Relaxed structures: SrScPt2Zn

In SrScPt2Zn, every Sr atom was replaced by Ca, Ba or La. Each began in the structure of SrScPt2Zn, and the atoms and the lattice relaxed within its symmetry.

SrScPt2Zn (I-4m2), relaxed in BEEF-vdW (VASP):
{"group": "I-4m2", "cell": {"a": 4.247, "c": 12.243}, "sites": [["Pt", "4e", 0, 0, 0.3868], ["Sc", "2c", 0, 0.5, 0.25], ["Sr", "2a", 0, 0, 0], ["Zn", "2d", 0, 0.5, 0.75]]}

SrScPt2Zn (I-4m2), relaxed in r2SCAN+SOC (our DFT code):
{"group": "I-4m2", "cell": {"a": 4.205, "c": 11.933}, "sites": [["Pt", "4e", 0, 0, 0.3873], ["Sc", "2c", 0, 0.5, 0.25], ["Sr", "2a", 0, 0, 0], ["Zn", "2d", 0, 0.5, 0.75]]}

SrScPt2Zn (I-4m2), relaxed in HISS (our DFT code):
{"group": "I-4m2", "cell": {"a": 4.23, "c": 11.967}, "sites": [["Pt", "4e", 0, 0, 0.3866], ["Sc", "2c", 0, 0.5, 0.25], ["Sr", "2a", 0, 0, 0], ["Zn", "2d", 0, 0.5, 0.75]]}

SrScPt2Zn (I-4m2), relaxed in HSE06 (our DFT code):
{"group": "I-4m2", "cell": {"a": 4.238, "c": 11.952}, "sites": [["Pt", "4e", 0, 0, 0.3866], ["Sc", "2c", 0, 0.5, 0.25], ["Sr", "2a", 0, 0, 0], ["Zn", "2d", 0, 0.5, 0.75]]}

CaScPt2Zn (I-4m2), relaxed in PBEsol (our DFT code):
{"group": "I-4m2", "cell": {"a": 4.057, "c": 11.965}, "sites": [["Ca", "2a", 0, 0, 0], ["Pt", "4e", 0, 0, 0.3905], ["Sc", "2c", 0, 0.5, 0.25], ["Zn", "2d", 0, 0.5, 0.75]]}

CaScPt2Zn (I-4m2), relaxed in BEEF-vdW (VASP):
{"group": "I-4m2", "cell": {"a": 4.132, "c": 12.297}, "sites": [["Ca", "2a", 0, 0, 0], ["Pt", "4e", 0, 0, 0.3901], ["Sc", "2c", 0, 0.5, 0.25], ["Zn", "2d", 0, 0.5, 0.75]]}

CaScPt2Zn (I-4m2), relaxed in r2SCAN+SOC (our DFT code):
{"group": "I-4m2", "cell": {"a": 4.087, "c": 12.002}, "sites": [["Ca", "2a", 0, 0, 0], ["Pt", "4e", 0, 0, 0.3904], ["Sc", "2c", 0, 0.5, 0.25], ["Zn", "2d", 0, 0.5, 0.75]]}

CaScPt2Zn (I-4m2), relaxed in HISS (our DFT code):
{"group": "I-4m2", "cell": {"a": 4.118, "c": 12.025}, "sites": [["Ca", "2a", 0, 0, 0], ["Pt", "4e", 0, 0, 0.3899], ["Sc", "2c", 0, 0.5, 0.25], ["Zn", "2d", 0, 0.5, 0.75]]}

CaScPt2Zn (I-4m2), relaxed in HSE06 (our DFT code):
{"group": "I-4m2", "cell": {"a": 4.125, "c": 12.01}, "sites": [["Ca", "2a", 0, 0, 0], ["Pt", "4e", 0, 0, 0.3898], ["Sc", "2c", 0, 0.5, 0.25], ["Zn", "2d", 0, 0.5, 0.75]]}

BaScPt2Zn (I-4m2), relaxed in PBEsol (our DFT code):
{"group": "I-4m2", "cell": {"a": 4.259, "c": 11.883}, "sites": [["Ba", "2a", 0, 0, 0], ["Pt", "4e", 0, 0, 0.3842], ["Sc", "2c", 0, 0.5, 0.25], ["Zn", "2d", 0, 0.5, 0.75]]}

BaScPt2Zn (I-4m2), relaxed in BEEF-vdW (VASP):
{"group": "I-4m2", "cell": {"a": 4.351, "c": 12.279}, "sites": [["Ba", "2a", 0, 0, 0], ["Pt", "4e", 0, 0, 0.3825], ["Sc", "2c", 0, 0.5, 0.25], ["Zn", "2d", 0, 0.5, 0.75]]}

BaScPt2Zn (I-4m2), relaxed in r2SCAN+SOC (our DFT code):
{"group": "I-4m2", "cell": {"a": 4.305, "c": 11.963}, "sites": [["Ba", "2a", 0, 0, 0], ["Pt", "4e", 0, 0, 0.3834], ["Sc", "2c", 0, 0.5, 0.25], ["Zn", "2d", 0, 0.5, 0.75]]}

BaScPt2Zn (I-4m2), relaxed in HISS (our DFT code):
{"group": "I-4m2", "cell": {"a": 4.313, "c": 12.092}, "sites": [["Ba", "2a", 0, 0, 0], ["Pt", "4e", 0, 0, 0.3826], ["Sc", "2c", 0, 0.5, 0.25], ["Zn", "2d", 0, 0.5, 0.75]]}

BaScPt2Zn (I-4m2), relaxed in HSE06 (our DFT code):
{"group": "I-4m2", "cell": {"a": 4.324, "c": 12.047}, "sites": [["Ba", "2a", 0, 0, 0], ["Pt", "4e", 0, 0, 0.3827], ["Sc", "2c", 0, 0.5, 0.25], ["Zn", "2d", 0, 0.5, 0.75]]}

LaScPt2Zn (I-4m2), relaxed in BEEF-vdW (VASP):
{"group": "I-4m2", "cell": {"a": 4.125, "c": 12.654}, "sites": [["La", "2a", 0, 0, 0], ["Pt", "4e", 0, 0, 0.3899], ["Sc", "2c", 0, 0.5, 0.25], ["Zn", "2d", 0, 0.5, 0.75]]}

LaScPt2Zn (I-4m2), relaxed in r2SCAN+SOC (our DFT code):
{"group": "I-4m2", "cell": {"a": 4.092, "c": 12.404}, "sites": [["La", "2a", 0, 0, 0], ["Pt", "4e", 0, 0, 0.3897], ["Sc", "2c", 0, 0.5, 0.25], ["Zn", "2d", 0, 0.5, 0.75]]}

LaScPt2Zn (I-4m2), relaxed in HISS (our DFT code):
{"group": "I-4m2", "cell": {"a": 4.088, "c": 12.536}, "sites": [["La", "2a", 0, 0, 0], ["Pt", "4e", 0, 0, 0.3896], ["Sc", "2c", 0, 0.5, 0.25], ["Zn", "2d", 0, 0.5, 0.75]]}

LaScPt2Zn (I-4m2), relaxed in HSE06 (our DFT code):
{"group": "I-4m2", "cell": {"a": 4.09, "c": 12.527}, "sites": [["La", "2a", 0, 0, 0], ["Pt", "4e", 0, 0, 0.3897], ["Sc", "2c", 0, 0.5, 0.25], ["Zn", "2d", 0, 0.5, 0.75]]}

LaScPt2Zn (I-4m2), held on the lattice of SrScPt2Zn, relaxed in r2SCAN (our DFT code):
{"group": "I-4m2", "cell": {"a": 4.211, "c": 11.951}, "sites": [["La", "2a", 0, 0, 0], ["Pt", "4e", 0, 0, 0.3876], ["Sc", "2c", 0, 0.5, 0.25], ["Zn", "2d", 0, 0.5, 0.75]]}

LaScPt2Zn (I-4m2), held on the lattice of SrScPt2Zn, relaxed in PBEsol (our DFT code):
{"group": "I-4m2", "cell": {"a": 4.172, "c": 11.872}, "sites": [["La", "2a", 0, 0, 0], ["Pt", "4e", 0, 0, 0.3884], ["Sc", "2c", 0, 0.5, 0.25], ["Zn", "2d", 0, 0.5, 0.75]]}

LaScPt2Zn (I-4m2), held on the lattice of SrScPt2Zn, relaxed in BEEF-vdW (VASP):
{"group": "I-4m2", "cell": {"a": 4.247, "c": 12.244}, "sites": [["La", "2a", 0, 0, 0], ["Pt", "4e", 0, 0, 0.3882], ["Sc", "2c", 0, 0.5, 0.25], ["Zn", "2d", 0, 0.5, 0.75]]}

LaScPt2Zn (I-4m2), held on the lattice of SrScPt2Zn, relaxed in r2SCAN+SOC (our DFT code):
{"group": "I-4m2", "cell": {"a": 4.205, "c": 11.933}, "sites": [["La", "2a", 0, 0, 0], ["Pt", "4e", 0, 0, 0.3881], ["Sc", "2c", 0, 0.5, 0.25], ["Zn", "2d", 0, 0.5, 0.75]]}

LaScPt2Zn (I-4m2), held on the lattice of SrScPt2Zn, relaxed in HISS (our DFT code):
{"group": "I-4m2", "cell": {"a": 4.23, "c": 11.967}, "sites": [["La", "2a", 0, 0, 0], ["Pt", "4e", 0, 0, 0.3878], ["Sc", "2c", 0, 0.5, 0.25], ["Zn", "2d", 0, 0.5, 0.75]]}

LaScPt2Zn (I-4m2), held on the lattice of SrScPt2Zn, relaxed in HSE06 (our DFT code):
{"group": "I-4m2", "cell": {"a": 4.238, "c": 11.952}, "sites": [["La", "2a", 0, 0, 0], ["Pt", "4e", 0, 0, 0.3878], ["Sc", "2c", 0, 0.5, 0.25], ["Zn", "2d", 0, 0.5, 0.75]]}
